WRuCo2 (P4/mmm)

This crystal was modelled from NbRuCo2 (P4/mmm; itself made from NbCo3 by substitution) by replacing Nb by Ta, then replacing Ta by W.

We optimised the atoms and lattice with plane-wave r2SCAN in VASP, keeping the symmetry. We then ran G0W0@PBE (VASP) and RPA@r2SCAN (VASP) on the result. For comparison we relaxed it with PBEsol (VASP).

Computing times, on virtual CPUs of a shared AMD EPYC server
Method | k-points | One run
r2SCAN (VASP) | 9×9×10 | not given
r2SCAN (GPAW) | 9×9×10 | 2 min on 6 CPUs
PBEsol (VASP) | 9×9×10 | not given
r2SCAN+SOC (VASP) | 9×9×10 | not given
TM (VASP) | 9×9×10 | not given
rSCAN (GPAW) | 9×9×10 | 2.4 min on 6 CPUs
G0W0@PBE (VASP) | 8×8×8 | not given
RPA@r2SCAN (VASP) | n/a | not given
One run is the wall time to compute the 4-atom cell from scratch, at fixed geometry with those k-points, plus any analysis of its bands, orbitals and charges, which differs between methods. G0W0@PBE (VASP) takes its exchange and screening from every second k-point along each axis. The RPA's time for a cell covers about twenty starts of its program, on the primitive cell and several k-meshes, which count as one run.

The properties listed below are for a state with no moment on Co. The RPA's numerical error is about 5 meV per atom in a crystal with a clear gap and 15 in one without, or at times three times that, so it doesn't resolve smaller differences. Its formation energies count from magnetic elements whose own energies can be 0.1 to 0.2 eV per atom off. The density of states is a broadened average over interpolated bands, and can be 20% or more from the value at the Fermi level itself. A review of the runs doubts the volume per atom, density of states and formation energy from r2SCAN (VASP), r2SCAN+SOC (VASP) and rSCAN (GPAW), as a missing or small moment may come from starting with too little spin, or none.

The crystal is tetragonal (P4/mmm). Its primitive cell in extended XYZ format, in Å:
4
Lattice="3.6511 0 0 0 0 -3.6511 0 3.6906 0" pbc="T T T"
Co 0 1.845 -1.826
Co 1.826 1.845 0
W 0 0 0
Ru 1.826 0 -1.826

Property | Method and value
Formation energy (eV/atom) | r2SCAN gives 0.103, PBEsol gives −0.055, RPA@r2SCAN gives 0.059
Volume per atom (Å³) | r2SCAN gives 12.30, PBEsol gives 12.14
Bulk modulus (GPa) | PBEsol gives 318
Density of states at E_F (states/eV per atom) | r2SCAN gives 0.67, G0W0@PBE gives 0.55, PBEsol gives 0.85
Shear modulus (GPa) | PBEsol gives 172
Debye temperature from elasticity (K) | PBEsol gives 509
Highest phonon at Γ (cm⁻¹) | PBEsol gives 252

It has no band gap in r2SCAN, and the states at the Fermi level are mainly Co d and Ru d.

At 0 K, PBEsol finds no imaginary vibration at the zone centre. In r2SCAN it is unstable against its elements.